Relaxed structures: KGdOSe

Films of KGdOSe with (11-20) faces were cut to different thicknesses. Each has the bulk's composition, and bare surfaces. Indices refer to the conventional cell of the ordered crystal (R3m). The in-plane lattice was held at the bulk's, and all atoms relaxed.

The (11-20) surface of KGdOSe (R3m), 3.8 Å film, spin-polarized, relaxed in PBE (VASP):
8
Lattice="7.4784 -0.0001 0 -1.9771 6.36 0 0 0 14.9226" pbc="T T F"
Se 1.722 1.377 6.055
K 6.291 3.504 6.388
Gd 2.024 6.208 6.99
O 3.716 4.811 7.077
O 4.704 1.631 7.845
Gd 3.013 3.028 7.933
K 7.28 0.324 8.535
Se 0.734 4.557 8.868

The (11-20) surface of KGdOSe (R3m), 5.8 Å film, spin-polarized, relaxed in PBE (VASP):
12
Lattice="7.4784 -0.0001 0 -1.9771 6.36 0 0 0 16.8452" pbc="T T F"
K 6.004 4.452 5.656
Se 1.942 1.189 5.827
Gd 2.108 6.017 6.73
O 3.679 4.555 6.893
K -0.006 0.586 8.423
O 4.519 0.988 8.423
Gd 3.221 3.031 8.423
Se 0.559 4.308 8.423
O 3.679 4.555 9.952
Gd 2.108 6.017 10.115
Se 1.942 1.189 11.018
K 6.004 4.452 11.189

The (11-20) surface of KGdOSe (R3m), 7.7 Å film, spin-polarized, relaxed in PBE (VASP):
16
Lattice="7.4784 -0.0001 0 -1.9771 6.36 0 0 0 18.7678" pbc="T T F"
K 5.477 3.856 5.322
Se 2.897 1.826 5.446
Gd 2.036 6.127 6.889
O 3.798 4.891 7.096
K 0.105 0.441 7.942
Se 0.342 4.116 7.869
Gd 3.138 3.116 8.183
O 4.213 1.065 8.6
O 3.224 4.245 10.168
Gd 2.149 6.296 10.585
K -0.883 3.621 10.826
Se 1.331 0.936 10.899
O 4.786 1.711 11.671
Gd 3.025 2.947 11.879
Se 1.908 5.006 13.322
K 6.466 0.676 13.445
